InYS2 (Cmme)

InYS2 was built from InBiS2 (P2) by replacing Bi by Y.

Method
We optimised the atoms and lattice with plane-wave PBEsol in VASP, keeping the symmetry. For comparison we relaxed it with the machine-learned potential PET-MAD-S 1.6.

Computing times, on virtual CPUs of a shared Intel Xeon server
Method | k-points | One run
PBEsol (VASP) | 6×10×5 | not given
r2SCAN (GPAW) | 6×10×5 | 7 min on 8 CPUs
HSE06 (VASP) | 3×6×3 | not given
PET-MAD-S 1.6 | n/a | under 1 s on 1 CPU
One run is the wall time to compute the 8-atom cell from scratch, at fixed geometry with those k-points, plus any analysis of its bands, orbitals and charges, which differs between methods.

An atom moved by 1.2 Å as the cell relaxed, so its bonds may not be those that it was built with. The cell's proportions changed by 82% as it relaxed. The formation energy's elemental references include the S8 molecule. The density of states is a broadened average over interpolated bands, and can be 20% or more from the value at the Fermi level itself.

Structure
The crystal is orthorhombic (Cmme). Its primitive cell in extended XYZ format, in Å:
8
Lattice="6.639 0 1.8941 0 3.4727 0 1.3563 0 7.8283" pbc="T T T"
S 1.084 1.858 2.491
S 6.911 1.858 7.232
S 3.591 1.858 6.285
S 4.404 1.858 3.438
In 0 0.881 0
In 3.32 2.836 0.947
Y 2.338 0.122 4.388
Y 5.657 0.122 5.335

Stability
At 0 K, PET-MAD-S 1.6 finds it unstable, with imaginary vibration at the zone centre (down to 45i cm⁻¹).

Properties
Property | Method and value
Formation energy (eV/atom) | PBEsol gives −1.264, PET-MAD-S 1.6 gives −1.414
Volume per atom (Å³) | PBEsol gives 21.45, PET-MAD-S 1.6 gives 22.90
Bulk modulus (GPa) | PET-MAD-S 1.6 gives 48
Density of states at E_F (states/eV per atom) | PBEsol gives 0.18

It has no band gap in PBEsol, and the states at the Fermi level are mainly Y d and S p.